Relaxed structures: Ti3AlC

In Ti3AlC, every Ti atom was replaced by Sc, Mn or Ta. Each began in the structure of Ti3AlC, and the atoms and the lattice relaxed within its symmetry.

Ti3AlC (Pm-3m), relaxed in revPBE (SIESTA):
{"group": "Pm-3m", "cell": {"a": 4.203}, "sites": [["Al", "1a", 0, 0, 0], ["C", "1b", 0.5, 0.5, 0.5], ["Ti", "3c", 0, 0.5, 0.5]]}

Sc3AlC (Pm-3m), relaxed in revPBE (SIESTA):
{"group": "Pm-3m", "cell": {"a": 4.537}, "sites": [["Al", "1a", 0, 0, 0], ["C", "1b", 0.5, 0.5, 0.5], ["Sc", "3c", 0, 0.5, 0.5]]}

Mn3AlC (Pm-3m), spin-polarized, relaxed in revPBE (SIESTA):
{"group": "Pm-3m", "cell": {"a": 3.833}, "sites": [["Al", "1a", 0, 0, 0], ["C", "1b", 0.5, 0.5, 0.5], ["Mn", "3c", 0, 0.5, 0.5]]}

Ta3AlC (Pm-3m), unstable to distortion according to a learned potential, relaxed in revPBE (SIESTA):
{"group": "Pm-3m", "cell": {"a": 4.302}, "sites": [["Al", "1a", 0, 0, 0], ["C", "1b", 0.5, 0.5, 0.5], ["Ta", "3c", 0, 0.5, 0.5]]}

Sc3AlC (Pm-3m), held on the lattice of Ti3AlC, relaxed in revPBE (SIESTA):
{"group": "Pm-3m", "cell": {"a": 4.203}, "sites": [["Al", "1a", 0, 0, 0], ["C", "1b", 0.5, 0.5, 0.5], ["Sc", "3c", 0, 0.5, 0.5]]}
